Relaxed structures: Y5Sc4Rh4

Films of Y5Sc4Rh4 were cut with (110) or (101) faces. Each has the bulk's composition, and bare surfaces. Indices refer to the conventional cell of the ordered crystal (I4/m). The in-plane lattice was held at the bulk's, and all atoms relaxed.

The (110) surface of Y5Sc4Rh4 (I4/m), 8.3 Å film, relaxed in r2SCAN:
13
Lattice="8.7028 0.0475 0 -1.0148 4.0312 0 0 0 21.0413" pbc="T T F"
Sc 2.171 0.546 6.51
Rh 1.103 2.421 7.878
Sc 3.751 3.088 7.878
Y 6.987 3.902 7.918
Rh 5.518 1.389 8.937
Y 2.664 0.671 9.968
Y -0.507 2.016 10.521
Y 5.024 3.408 11.074
Rh 2.17 2.69 12.104
Y 0.701 0.177 13.123
Sc 3.937 0.991 13.163
Rh 6.585 1.658 13.163
Sc 5.517 3.532 14.531

The (110) surface of Y5Sc4Rh4 (I4/m), 8.3 Å film, relaxed in PBEsol:
13
Lattice="8.5379 0.0001 0 -1.0176 4.0423 0 0 0 21.0413" pbc="T T F"
Sc 2.161 0.544 6.577
Rh 1.09 2.424 7.948
Sc 3.693 3.079 7.921
Y 6.863 3.877 7.99
Rh 5.424 1.365 8.987
Y 2.613 0.658 9.958
Y -0.509 2.021 10.521
Y 4.907 3.384 11.084
Rh 2.096 2.677 12.054
Y 0.657 0.165 13.051
Sc 3.828 0.964 13.12
Rh 6.43 1.619 13.093
Sc 5.359 3.498 14.464
